Relaxed structures: Mg2Hf2Pt3

In Mg2Hf2Pt3, one Hf atom in 8 was replaced by Zr or Ta. All runs used one cell of 28 atoms, in which the atoms and the lattice relaxed.

Mg2Hf2Pt3 (R-3m), relaxed in HSE06:
{"group": "R-3m", "cell": {"a": 4.604, "c": 21.671}, "sites": [["Hf", "6c", 0, 0, 0.3838], ["Mg", "6c", 0, 0, 0.1321], ["Pt", "3a", 0, 0, 0], ["Pt", "6c", 0, 0, 0.258]]}

Mg2Hf2Pt3 (R-3m), relaxed in HISS:
{"group": "R-3m", "cell": {"a": 4.592, "c": 21.662}, "sites": [["Hf", "6c", 0, 0, 0.3839], ["Mg", "6c", 0, 0, 0.1322], ["Pt", "3a", 0, 0, 0], ["Pt", "6c", 0, 0, 0.2582]]}

Zr substituting for Hf in Mg2Hf2Pt3 (R-3m), 1 in 8, relaxed in r2SCAN:
{"group": "R3m", "cell": {"a": 9.208, "c": 21.681}, "sites": [["Hf", "3a", 0, 0, 0.6164], ["Hf", "9b", 0.1668, 0.3336, 0.7164], ["Hf", "9b", 0.1668, 0.3337, 0.9499], ["Mg", "3a", 0, 0, 0.1323], ["Mg", "3a", 0, 0, 0.8685], ["Mg", "9b", 0.1669, 0.3339, 0.2013], ["Mg", "9b", 0.1684, 0.3368, 0.4652], ["Pt", "3a", 0, 0, 0.2581], ["Pt", "3a", 0, 0, 0.7427], ["Pt", "3a", 0, 0, 0.9997], ["Pt", "9b", 0.0021, 0.501, 0.7427], ["Pt", "9b", 0.1668, 0.3335, 0.5904], ["Pt", "9b", 0.1678, 0.3356, 0.333], ["Zr", "3a", 0, 0, 0.3856]]}

Zr substituting for Hf in Mg2Hf2Pt3 (R-3m), 1 in 8, relaxed in PBEsol:
{"group": "R3m", "cell": {"a": 9.177, "c": 21.531}, "sites": [["Hf", "3a", 0, 0, 0.1159], ["Hf", "9b", 0.1668, 0.3336, 0.2168], ["Hf", "9b", 0.1668, 0.3336, 0.4495], ["Mg", "3a", 0, 0, 0.3684], ["Mg", "3a", 0, 0, 0.6323], ["Mg", "9b", 0.1669, 0.3338, 0.7013], ["Mg", "9b", 0.1681, 0.3363, 0.9652], ["Pt", "3a", 0, 0, 0.2419], ["Pt", "3a", 0, 0, 0.4998], ["Pt", "3a", 0, 0, 0.759], ["Pt", "9b", 0.0018, 0.5009, 0.2419], ["Pt", "9b", 0.1667, 0.3335, 0.0912], ["Pt", "9b", 0.1677, 0.3354, 0.833], ["Zr", "3a", 0, 0, 0.8859]]}

Zr substituting for Hf in Mg2Hf2Pt3 (R-3m), 1 in 8, relaxed in r2SCAN+D3(BJ)-ATM:
{"group": "R3m", "cell": {"a": 9.183, "c": 21.586}, "sites": [["Hf", "3a", 0, 0, 0.616], ["Hf", "9b", 0.1668, 0.3336, 0.7167], ["Hf", "9b", 0.1668, 0.3336, 0.9496], ["Mg", "3a", 0, 0, 0.1324], ["Mg", "3a", 0, 0, 0.8684], ["Mg", "9b", 0.1669, 0.3338, 0.2012], ["Mg", "9b", 0.1683, 0.3367, 0.4653], ["Pt", "3a", 0, 0, 0.2579], ["Pt", "3a", 0, 0, 0.7429], ["Pt", "3a", 0, 0, 0.9997], ["Pt", "9b", 0.0021, 0.501, 0.7428], ["Pt", "9b", 0.1667, 0.3335, 0.5902], ["Pt", "9b", 0.1677, 0.3353, 0.333], ["Zr", "3a", 0, 0, 0.3859]]}

Zr substituting for Hf in Mg2Hf2Pt3 (R-3m), 1 in 8, relaxed in HSE06:
{"group": "R3m", "cell": {"a": 9.219, "c": 21.643}, "sites": [["Hf", "3a", 0, 0, 0.1159], ["Hf", "9b", 0.1668, 0.3336, 0.2169], ["Hf", "9b", 0.1668, 0.3336, 0.4495], ["Mg", "3a", 0, 0, 0.3682], ["Mg", "3a", 0, 0, 0.6324], ["Mg", "9b", 0.1668, 0.3337, 0.7011], ["Mg", "9b", 0.168, 0.3359, 0.9654], ["Pt", "3a", 0, 0, 0.2419], ["Pt", "3a", 0, 0, 0.4998], ["Pt", "3a", 0, 0, 0.7588], ["Pt", "9b", 0.0014, 0.5007, 0.2419], ["Pt", "9b", 0.1667, 0.3334, 0.0911], ["Pt", "9b", 0.1674, 0.3348, 0.8331], ["Zr", "3a", 0, 0, 0.8856]]}

Ta substituting for Hf in Mg2Hf2Pt3 (R-3m), 1 in 8, relaxed in r2SCAN:
{"group": "R3m", "cell": {"a": 9.163, "c": 21.764}, "sites": [["Hf", "3a", 0, 0, 0.1173], ["Hf", "9b", 0.0005, 0.5002, 0.1162], ["Hf", "9b", 0.1669, 0.3338, 0.217], ["Mg", "3a", 0, 0, 0.3677], ["Mg", "3a", 0, 0, 0.6325], ["Mg", "9b", 0.0008, 0.5004, 0.3678], ["Mg", "9b", 0.005, 0.5025, 0.632], ["Pt", "3a", 0, 0, 0.2432], ["Pt", "3a", 0, 0, 0.5017], ["Pt", "3a", 0, 0, 0.7588], ["Pt", "9b", 0, 0.5, 0.5007], ["Pt", "9b", 0.0003, 0.5002, 0.7574], ["Pt", "9b", 0.1712, 0.3423, 0.5749], ["Ta", "3a", 0, 0, 0.8813]]}

Ta substituting for Hf in Mg2Hf2Pt3 (R-3m), 1 in 8, relaxed in PBEsol:
{"group": "R3m", "cell": {"a": 9.133, "c": 21.628}, "sites": [["Hf", "3a", 0, 0, 0.6169], ["Hf", "9b", 0.0003, 0.5002, 0.6158], ["Hf", "9b", 0.167, 0.334, 0.7172], ["Mg", "3a", 0, 0, 0.1326], ["Mg", "3a", 0, 0, 0.8678], ["Mg", "9b", 0.0007, 0.5003, 0.8678], ["Mg", "9b", 0.0045, 0.5022, 0.1319], ["Pt", "3a", 0, 0, 0.0016], ["Pt", "3a", 0, 0, 0.2597], ["Pt", "3a", 0, 0, 0.7424], ["Pt", "9b", 0.0003, 0.5001, 0.2581], ["Pt", "9b", 0.167, 0.3341, 0.334], ["Pt", "9b", 0.1711, 0.3422, 0.0742], ["Ta", "3a", 0, 0, 0.382]]}

Ta substituting for Hf in Mg2Hf2Pt3 (R-3m), 1 in 8, relaxed in r2SCAN+D3(BJ)-ATM:
{"group": "R3m", "cell": {"a": 9.14, "c": 21.667}, "sites": [["Hf", "3a", 0, 0, 0.117], ["Hf", "9b", 0.0004, 0.5002, 0.1159], ["Hf", "9b", 0.1669, 0.3339, 0.2173], ["Mg", "3a", 0, 0, 0.3677], ["Mg", "3a", 0, 0, 0.6327], ["Mg", "9b", 0.0007, 0.5003, 0.3677], ["Mg", "9b", 0.0048, 0.5024, 0.6321], ["Pt", "3a", 0, 0, 0.2434], ["Pt", "3a", 0, 0, 0.5016], ["Pt", "3a", 0, 0, 0.7587], ["Pt", "9b", 0.0003, 0.5002, 0.7572], ["Pt", "9b", 0.1668, 0.3336, 0.834], ["Pt", "9b", 0.1711, 0.3422, 0.5751], ["Ta", "3a", 0, 0, 0.8816]]}

Ta substituting for Hf in Mg2Hf2Pt3 (R-3m), 1 in 8, relaxed in HSE06:
{"group": "R3m", "cell": {"a": 9.166, "c": 21.784}, "sites": [["Hf", "3a", 0, 0, 0.1172], ["Hf", "9b", 0.0002, 0.5001, 0.1158], ["Hf", "9b", 0.1669, 0.3339, 0.2174], ["Mg", "3a", 0, 0, 0.3674], ["Mg", "3a", 0, 0, 0.6328], ["Mg", "9b", 0.0007, 0.5004, 0.3675], ["Mg", "9b", 0.0061, 0.5031, 0.6323], ["Pt", "3a", 0, 0, 0.2425], ["Pt", "3a", 0, 0, 0.5016], ["Pt", "3a", 0, 0, 0.7594], ["Pt", "9b", 0.0003, 0.5002, 0.7582], ["Pt", "9b", 0.0005, 0.5002, 0.5009], ["Pt", "9b", 0.1714, 0.3428, 0.574], ["Ta", "3a", 0, 0, 0.8811]]}

Ta substituting for Hf in Mg2Hf2Pt3 (R-3m), 1 in 8, relaxed in HISS:
{"group": "R3m", "cell": {"a": 9.139, "c": 21.789}, "sites": [["Hf", "3a", 0, 0, 0.1172], ["Hf", "9b", 0.0005, 0.5003, 0.1158], ["Hf", "9b", 0.1668, 0.3336, 0.2175], ["Mg", "3a", 0, 0, 0.3671], ["Mg", "3a", 0, 0, 0.6327], ["Mg", "9b", 0.001, 0.5005, 0.3674], ["Mg", "9b", 0.0069, 0.5034, 0.6324], ["Pt", "3a", 0, 0, 0.2422], ["Pt", "3a", 0, 0, 0.5017], ["Pt", "3a", 0, 0, 0.7594], ["Pt", "9b", 0.0003, 0.5002, 0.7585], ["Pt", "9b", 0.0016, 0.5008, 0.5008], ["Pt", "9b", 0.1714, 0.3428, 0.5739], ["Ta", "3a", 0, 0, 0.8807]]}
